Crystal record: ZrTaNb5N7 (Cm)

This crystal was derived from TiTaNb5N7 (Cm; itself made from NbN by substitution) by replacing Ti by Zr.

Method
PBEsol: plane-wave DFT (VASP), gave the structure
MACE-MPA-0: machine-learned potential, relaxed for itself

Computing times, on virtual CPUs of a shared server
Method | k-points | One run
PBEsol (VASP) | 11×11×5 | 4 min on 12 CPUs
SCAN (VASP) | 11×11×5 | 3.5 min on 16 CPUs
MACE-MPA-0 | n/a | under 1 s on 1 CPU
One run is the wall time to compute the 14-atom cell from scratch, at fixed geometry with those k-points, plus any analysis of its bands, orbitals and charges, which differs between methods.

A machine-learned potential finds that this structure, once disturbed, distorts and gains at least 25 meV per atom. The density of states is a broadened average over interpolated bands, and can be 20% or more from the value at the Fermi level itself.

Structure
data_ZrTaNb5N7
_symmetry_space_group_name_H-M 'Cm'
_symmetry_Int_Tables_number 8
_cell_length_a 13.556
_cell_length_b 3.106
_cell_length_c 7.69
_cell_angle_alpha 90
_cell_angle_beta 112.21
_cell_angle_gamma 90
loop_
_atom_site_label
_atom_site_fract_x
_atom_site_fract_y
_atom_site_fract_z
N1 0.003 0 0.0146
N2 0.4199 0 0.2659
N3 0.857 0 0.5727
N4 0.2873 0 0.8449
N5 0.7093 0 0.1509
N6 0.1481 0 0.4392
N7 0.5755 0 0.7095
Zr1 0.4361 0 0.7902
Nb1 0.9951 0 0.4832
Nb2 0.843 0 0.0572
Nb3 0.2907 0 0.3624
Nb4 0.1525 0 0.9349
Nb5 0.5702 0 0.2311
Ta1 0.7123 0 0.6432

Properties
Property | PBEsol | MACE-MPA-0
Formation energy (eV/atom) | −1.316 | −1.074
Volume per atom (Å³) | 10.71 | 11.30
Bulk modulus (GPa) | n/a | 293
Density of states within 0.4 eV of E_F (states/eV per atom) | 0.37 | n/a

It has no band gap in PBEsol, and the states at the Fermi level are mainly Nb d.

Stability
At 0 K, MACE-MPA-0 finds it unstable, with imaginary vibration in a supercell of 56 atoms (down to 40i cm⁻¹).